Relaxed structures: Cd2ZnSeTe2

In Cd2ZnSeTe2, every Zn atom was replaced by Mg or Hg. Each began in the structure of Cd2ZnSeTe2, and the atoms and the lattice relaxed within its symmetry.

Cd2ZnSeTe2 (Cm), relaxed in PBEsol:
{"group": "Cm", "cell": {"a": 14.503, "b": 4.388, "c": 6.222, "beta": 115.07}, "sites": [["Cd", "2a", 0.0035, 0, 0.9836], ["Cd", "2a", 0.3389, 0, 0.3498], ["Se", "2a", 0.0075, 0.5, 0.7472], ["Te", "2a", 0.1645, 0, 0.4382], ["Te", "2a", 0.3272, 0.5, 0.063], ["Zn", "2a", 0.1584, 0.5, 0.6682]]}

Cd2MgSeTe2 (Cm), relaxed in r2SCAN:
{"group": "Cm", "cell": {"a": 14.93, "b": 4.52, "c": 6.355, "beta": 115.04}, "sites": [["Cd", "2a", 0.0014, 0, 0.9816], ["Cd", "2a", 0.3411, 0, 0.351], ["Mg", "2a", 0.1567, 0.5, 0.668], ["Se", "2a", 0.0028, 0.5, 0.7514], ["Te", "2a", 0.1655, 0, 0.4214], ["Te", "2a", 0.3325, 0.5, 0.0765]]}

Cd2HgSeTe2 (Cm), relaxed in PBEsol:
{"group": "Cm", "cell": {"a": 14.918, "b": 4.507, "c": 6.347, "beta": 115.17}, "sites": [["Cd", "2a", 0.3415, 0, 0.3526], ["Cd", "2a", 0.4992, 0.5, 0.9781], ["Hg", "2a", 0.16, 0.5, 0.6686], ["Se", "2a", 0.4996, 0, 0.754], ["Te", "2a", 0.1649, 0, 0.4115], ["Te", "2a", 0.3349, 0.5, 0.0851]]}
